Relaxed structures: ScGaAl2N4

One point defect at a time was put into ScGaAl2N4: N vacancy (next to 1 Al, 2 Ga and 1 Sc); Al vacancy (site 2 of 2); N interstitial. The perfect cell has 32 atoms. Its lattice was held, and the atoms relaxed.

A neutral N vacancy (next to 1 Al, 2 Ga and 1 Sc) in ScGaAl2N4 (Pm), 32-atom cell, spin-polarized, relaxed in r2SCAN:
31
Lattice="-5.143 0 5.5883 5.1614 0 5.6057 -5.1522 6.4391 -0.0087" pbc="T T T"
N -0.403 0 1.812
Sc -2.612 3.218 1.866
Al 0.041 1.618 2.817
Al -5.111 4.822 2.808
N -3.253 1.597 2.946
N -3.238 4.866 2.859
Ga 2.586 1.583 4.649
N -5.735 4.838 4.644
Ga -2.566 4.856 4.64
N -0.583 1.601 4.653
N -0.574 4.831 4.655
Ga -2.612 1.578 4.776
Ga -7.765 4.861 4.767
N 1.925 0 5.545
Al 5.093 0 5.546
N 1.898 3.144 5.515
N -3.254 3.295 5.506
Al 0.026 0 5.563
Al -5.135 3.238 5.556
Al 0.017 3.201 5.565
Sc -2.631 0 7.315
N -0.479 0 7.442
N -5.603 3.218 7.442
Sc 2.576 0 7.511
Sc -2.603 3.221 7.463
N -0.451 3.221 7.45
Al 0.031 1.604 8.407
Al -5.121 4.835 8.398
N -3.229 1.573 8.456
N -3.244 4.842 8.543
N -0.565 1.608 10.252

A neutral N vacancy (next to 1 Al, 2 Ga and 1 Sc) in ScGaAl2N4 (Pm), 32-atom cell, spin-polarized, relaxed in PBEsol:
31
Lattice="-5.1303 0 5.5906 5.1472 0 5.6066 -5.1387 6.4393 -0.008" pbc="T T T"
N -0.399 0 1.81
Sc -2.608 3.218 1.867
Al 0.036 1.618 2.818
Al -5.103 4.821 2.81
N -3.238 1.594 2.94
N -3.222 4.866 2.86
N -5.726 4.84 4.647
Ga -2.555 4.858 4.647
N -0.587 1.6 4.655
Ga 2.584 1.581 4.655
N -0.569 4.831 4.654
Ga -2.611 1.574 4.777
Ga -7.75 4.866 4.769
N 1.899 3.147 5.521
N -3.24 3.292 5.513
Al 0.02 0 5.567
N 1.922 0 5.555
Al -5.127 3.237 5.558
Al 0.012 3.203 5.566
Sc -2.635 0 7.325
N -0.498 0 7.442
N -5.598 3.217 7.443
Sc 2.581 0 7.509
Sc -2.6 3.222 7.466
N -0.46 3.222 7.451
Al 0.024 1.603 8.404
Al -5.115 4.837 8.396
N -3.214 1.573 8.459
N -3.229 4.846 8.539
N -0.561 1.608 10.252
Al -0.022 0 11.133

A neutral Al vacancy (site 2 of 2) in ScGaAl2N4 (Pm), 32-atom cell, spin-polarized, relaxed in r2SCAN:
31
Lattice="-5.143 0 5.5883 5.1614 0 5.6057 -5.1522 6.4391 -0.0087" pbc="T T T"
Sc -2.568 3.232 1.881
N -5.634 6.432 1.872
Al 0.056 1.555 2.841
Al -5.161 4.829 2.809
N -3.245 1.631 2.896
N -3.271 4.829 2.886
N -0.582 1.624 4.645
Ga -7.762 4.829 4.649
Ga -2.551 1.606 4.664
Ga 2.601 1.613 4.672
N -5.751 4.829 4.657
Ga -2.587 4.829 4.657
N -0.671 4.829 5.014
N -3.241 0.013 5.53
Al 0.035 0.006 5.491
N 1.902 0.001 5.483
Al -5.117 3.214 5.482
N -3.251 3.219 5.475
N 1.911 3.206 5.539
Al -5.114 0.055 5.615
Al 0.039 3.164 5.623
N -0.481 0.289 7.279
N -5.633 2.93 7.27
Sc 2.513 0 7.46
Sc -2.639 3.22 7.451
N -0.473 3.226 7.478
Sc -7.711 6.427 7.469
Al 0.065 1.665 8.438
N -3.236 1.588 8.493
N -3.171 4.829 8.469
N -0.573 1.595 10.242

A neutral Al vacancy (site 2 of 2) in ScGaAl2N4 (Pm), 32-atom cell, spin-polarized, relaxed in PBEsol:
31
Lattice="-5.1303 0 5.5906 5.1472 0 5.6066 -5.1387 6.4393 -0.008" pbc="T T T"
Sc -2.513 3.237 1.887
N -5.661 6.43 1.873
Al 0.047 1.556 2.831
Al -5.162 4.83 2.804
N -3.227 1.645 2.889
N -3.265 4.83 2.873
N -0.58 1.626 4.643
Ga -2.563 4.83 4.647
Ga -2.544 1.604 4.664
Ga 2.595 1.616 4.672
Ga -7.746 4.83 4.68
N -5.745 4.83 4.653
N -0.662 4.83 5.009
Al 0.027 0.006 5.496
Al -5.112 3.214 5.488
N -3.238 3.222 5.467
N -3.238 6.437 5.467
N -3.227 0.019 5.552
Al -5.111 0.052 5.621
Al 0.028 3.168 5.629
N 1.912 3.201 5.561
N -0.451 0.264 7.291
N -5.59 2.955 7.283
Sc -2.667 3.21 7.444
Sc 2.472 0.009 7.452
N -0.514 3.229 7.479
Sc -7.644 6.422 7.478
Al 0.056 1.664 8.43
N -3.219 1.574 8.487
N -3.16 4.83 8.49
N -0.572 1.594 10.241

A neutral N interstitial in ScGaAl2N4 (Pm), 32-atom cell, spin-polarized, relaxed in r2SCAN:
33
Lattice="-5.143 0 5.5883 5.1614 0 5.6057 -5.1522 6.4391 -0.0087" pbc="T T T"
N -0.798 0.684 1.729
N -5.947 5.759 1.713
Sc -2.608 3.151 1.877
Al 0.039 1.86 2.894
Al -5.114 4.582 2.883
N -3.283 4.801 2.87
N -3.349 1.618 2.953
N -0.642 4.82 4.645
Ga -2.625 1.616 4.69
N -0.643 1.638 4.671
Ga 2.544 1.614 4.674
Ga -7.777 4.822 4.682
N -5.795 4.801 4.661
Ga -2.608 4.824 4.665
N 1.82 0 5.44
Al -0.043 0 5.519
N -3.295 3.233 5.532
N 1.857 3.206 5.541
N -3.319 0 5.565
Al -5.179 3.217 5.597
Al -0.027 3.222 5.606
N -0.463 0 7.426
Sc 2.345 0 7.435
N -5.643 3.343 7.45
Sc -2.599 0 7.486
N -0.492 3.097 7.459
Sc -2.599 3.288 7.473
Al -0.021 1.574 8.425
Al -5.173 4.865 8.415
N -3.273 1.638 8.468
N -3.338 4.822 8.55
N -0.633 1.617 10.244
Al -5.189 6.437 11.073

A neutral N interstitial in ScGaAl2N4 (Pm), 32-atom cell, spin-polarized, relaxed in PBEsol:
33
Lattice="-5.1303 0 5.5906 5.1472 0 5.6066 -5.1387 6.4393 -0.008" pbc="T T T"
N -0.803 0.683 1.722
N -5.939 5.759 1.709
Sc -2.603 3.151 1.878
Al 0.038 1.858 2.895
Al -5.102 4.583 2.885
N -3.264 4.803 2.868
N -3.335 1.619 2.952
N -0.64 4.819 4.646
Ga -2.617 1.617 4.695
N -0.641 1.638 4.673
Ga 2.538 1.614 4.679
Ga -7.756 4.822 4.687
N -5.779 4.802 4.664
Ga -2.601 4.825 4.671
N 1.819 0 5.445
Al -0.047 0 5.52
N -3.282 3.233 5.539
N 1.857 3.206 5.548
N -3.302 0 5.572
Al -5.169 3.214 5.599
Al -0.03 3.225 5.607
N -0.467 0 7.425
Sc 2.331 0 7.437
N -5.638 3.341 7.45
Sc -2.589 0 7.488
N -0.5 3.099 7.458
Sc -2.595 3.288 7.476
Al -0.028 1.575 8.425
Al -5.166 4.865 8.417
N -3.255 1.636 8.467
N -3.326 4.821 8.551
N -0.631 1.619 10.246
Al -5.176 6.438 11.078
